Relaxed structures: TiZnGa

In TiZnGa, every Ga atom was replaced by Al or Ge. Each began in the structure of TiZnGa, and the atoms and the lattice relaxed within its symmetry.

TiZnGa (P-6m2), relaxed in optPBE-vdW (VASP):
{"group": "P-6m2", "cell": {"a": 4.257, "c": 2.983}, "sites": [["Ga", "1f", "2/3", "1/3", 0.5], ["Ti", "1a", 0, 0, 0], ["Zn", "1d", "1/3", "2/3", 0.5]]}

TiZnGa (P-6m2), relaxed in LDA (GPAW):
{"group": "P-6m2", "cell": {"a": 4.135, "c": 2.907}, "sites": [["Ga", "1f", "2/3", "1/3", 0.5], ["Ti", "1a", 0, 0, 0], ["Zn", "1d", "1/3", "2/3", 0.5]]}

TiZnGa (P-6m2), relaxed in MS2 (GPAW):
{"group": "P-6m2", "cell": {"a": 4.194, "c": 2.942}, "sites": [["Ga", "1f", "2/3", "1/3", 0.5], ["Ti", "1a", 0, 0, 0], ["Zn", "1d", "1/3", "2/3", 0.5]]}

TiZnGa (P-6m2), relaxed in HSE06 (our DFT code):
{"group": "P-6m2", "cell": {"a": 4.224, "c": 2.947}, "sites": [["Ga", "1f", "2/3", "1/3", 0.5], ["Ti", "1a", 0, 0, 0], ["Zn", "1d", "1/3", "2/3", 0.5]]}

TiZnGa (P-6m2), relaxed in HSEsol (our DFT code):
{"group": "P-6m2", "cell": {"a": 4.179, "c": 2.92}, "sites": [["Ga", "1f", "2/3", "1/3", 0.5], ["Ti", "1a", 0, 0, 0], ["Zn", "1d", "1/3", "2/3", 0.5]]}

TiZnAl (P-6m2), relaxed in PBEsol (our DFT code):
{"group": "P-6m2", "cell": {"a": 4.232, "c": 2.925}, "sites": [["Al", "1f", "2/3", "1/3", 0.5], ["Ti", "1a", 0, 0, 0], ["Zn", "1d", "1/3", "2/3", 0.5]]}

TiZnAl (P-6m2), relaxed in optPBE-vdW (VASP):
{"group": "P-6m2", "cell": {"a": 4.291, "c": 2.969}, "sites": [["Al", "1f", "2/3", "1/3", 0.5], ["Ti", "1a", 0, 0, 0], ["Zn", "1d", "1/3", "2/3", 0.5]]}

TiZnAl (P-6m2), relaxed in LDA (GPAW):
{"group": "P-6m2", "cell": {"a": 4.181, "c": 2.9}, "sites": [["Al", "1f", "2/3", "1/3", 0.5], ["Ti", "1a", 0, 0, 0], ["Zn", "1d", "1/3", "2/3", 0.5]]}

TiZnAl (P-6m2), relaxed in MS2 (GPAW):
{"group": "P-6m2", "cell": {"a": 4.244, "c": 2.93}, "sites": [["Al", "1f", "2/3", "1/3", 0.5], ["Ti", "1a", 0, 0, 0], ["Zn", "1d", "1/3", "2/3", 0.5]]}

TiZnAl (P-6m2), relaxed in HSE06 (our DFT code):
{"group": "P-6m2", "cell": {"a": 4.263, "c": 2.939}, "sites": [["Al", "1f", "2/3", "1/3", 0.5], ["Ti", "1a", 0, 0, 0], ["Zn", "1d", "1/3", "2/3", 0.5]]}

TiZnAl (P-6m2), relaxed in HSEsol (our DFT code):
{"group": "P-6m2", "cell": {"a": 4.225, "c": 2.917}, "sites": [["Al", "1f", "2/3", "1/3", 0.5], ["Ti", "1a", 0, 0, 0], ["Zn", "1d", "1/3", "2/3", 0.5]]}

TiZnGe (P-6m2), unstable to distortion according to a learned potential, relaxed in PBEsol (our DFT code):
{"group": "P-6m2", "cell": {"a": 4.213, "c": 2.901}, "sites": [["Ge", "1f", "2/3", "1/3", 0.5], ["Ti", "1a", 0, 0, 0], ["Zn", "1d", "1/3", "2/3", 0.5]]}

TiZnGe (P-6m2), unstable to distortion according to a learned potential, relaxed in optPBE-vdW (VASP):
{"group": "P-6m2", "cell": {"a": 4.306, "c": 2.937}, "sites": [["Ge", "1f", "2/3", "1/3", 0.5], ["Ti", "1a", 0, 0, 0], ["Zn", "1d", "1/3", "2/3", 0.5]]}

TiZnGe (P-6m2), unstable to distortion according to a learned potential, relaxed in LDA (GPAW):
{"group": "P-6m2", "cell": {"a": 4.154, "c": 2.886}, "sites": [["Ge", "1f", "2/3", "1/3", 0.5], ["Ti", "1a", 0, 0, 0], ["Zn", "1d", "1/3", "2/3", 0.5]]}

TiZnGe (P-6m2), unstable to distortion according to a learned potential, relaxed in MS2 (GPAW):
{"group": "P-6m2", "cell": {"a": 4.227, "c": 2.893}, "sites": [["Ge", "1f", "2/3", "1/3", 0.5], ["Ti", "1a", 0, 0, 0], ["Zn", "1d", "1/3", "2/3", 0.5]]}

TiZnGe (P-6m2), unstable to distortion according to a learned potential, relaxed in HSE06 (our DFT code) (doubtful: it relaxed to a cell whose proportions differ from the given one's by over 8%):
{"group": "P-6m2", "cell": {"a": 4.316, "c": 2.831}, "sites": [["Ge", "1f", "2/3", "1/3", 0.5], ["Ti", "1a", 0, 0, 0], ["Zn", "1d", "1/3", "2/3", 0.5]]}

TiZnGe (P-6m2), unstable to distortion according to a learned potential, relaxed in HSEsol (our DFT code):
{"group": "P-6m2", "cell": {"a": 4.203, "c": 2.889}, "sites": [["Ge", "1f", "2/3", "1/3", 0.5], ["Ti", "1a", 0, 0, 0], ["Zn", "1d", "1/3", "2/3", 0.5]]}

TiZnAl (P-6m2), held on the lattice of TiZnGa, relaxed in r2SCAN (our DFT code):
{"group": "P-6m2", "cell": {"a": 4.2, "c": 2.956}, "sites": [["Al", "1f", "2/3", "1/3", 0.5], ["Ti", "1a", 0, 0, 0], ["Zn", "1d", "1/3", "2/3", 0.5]]}

TiZnAl (P-6m2), held on the lattice of TiZnGa, relaxed in PBEsol (our DFT code):
{"group": "P-6m2", "cell": {"a": 4.181, "c": 2.933}, "sites": [["Al", "1f", "2/3", "1/3", 0.5], ["Ti", "1a", 0, 0, 0], ["Zn", "1d", "1/3", "2/3", 0.5]]}

TiZnAl (P-6m2), held on the lattice of TiZnGa, relaxed in optPBE-vdW (VASP):
{"group": "P-6m2", "cell": {"a": 4.257, "c": 2.983}, "sites": [["Al", "1f", "2/3", "1/3", 0.5], ["Ti", "1a", 0, 0, 0], ["Zn", "1d", "1/3", "2/3", 0.5]]}

TiZnAl (P-6m2), held on the lattice of TiZnGa, relaxed in LDA (GPAW):
{"group": "P-6m2", "cell": {"a": 4.135, "c": 2.907}, "sites": [["Al", "1f", "2/3", "1/3", 0.5], ["Ti", "1a", 0, 0, 0], ["Zn", "1d", "1/3", "2/3", 0.5]]}

TiZnAl (P-6m2), held on the lattice of TiZnGa, relaxed in MS2 (GPAW):
{"group": "P-6m2", "cell": {"a": 4.194, "c": 2.941}, "sites": [["Al", "1f", "2/3", "1/3", 0.5], ["Ti", "1a", 0, 0, 0], ["Zn", "1d", "1/3", "2/3", 0.5]]}

TiZnAl (P-6m2), held on the lattice of TiZnGa, relaxed in HSE06 (our DFT code):
{"group": "P-6m2", "cell": {"a": 4.225, "c": 2.947}, "sites": [["Al", "1f", "2/3", "1/3", 0.5], ["Ti", "1a", 0, 0, 0], ["Zn", "1d", "1/3", "2/3", 0.5]]}

TiZnAl (P-6m2), held on the lattice of TiZnGa, relaxed in HSEsol (our DFT code):
{"group": "P-6m2", "cell": {"a": 4.179, "c": 2.92}, "sites": [["Al", "1f", "2/3", "1/3", 0.5], ["Ti", "1a", 0, 0, 0], ["Zn", "1d", "1/3", "2/3", 0.5]]}
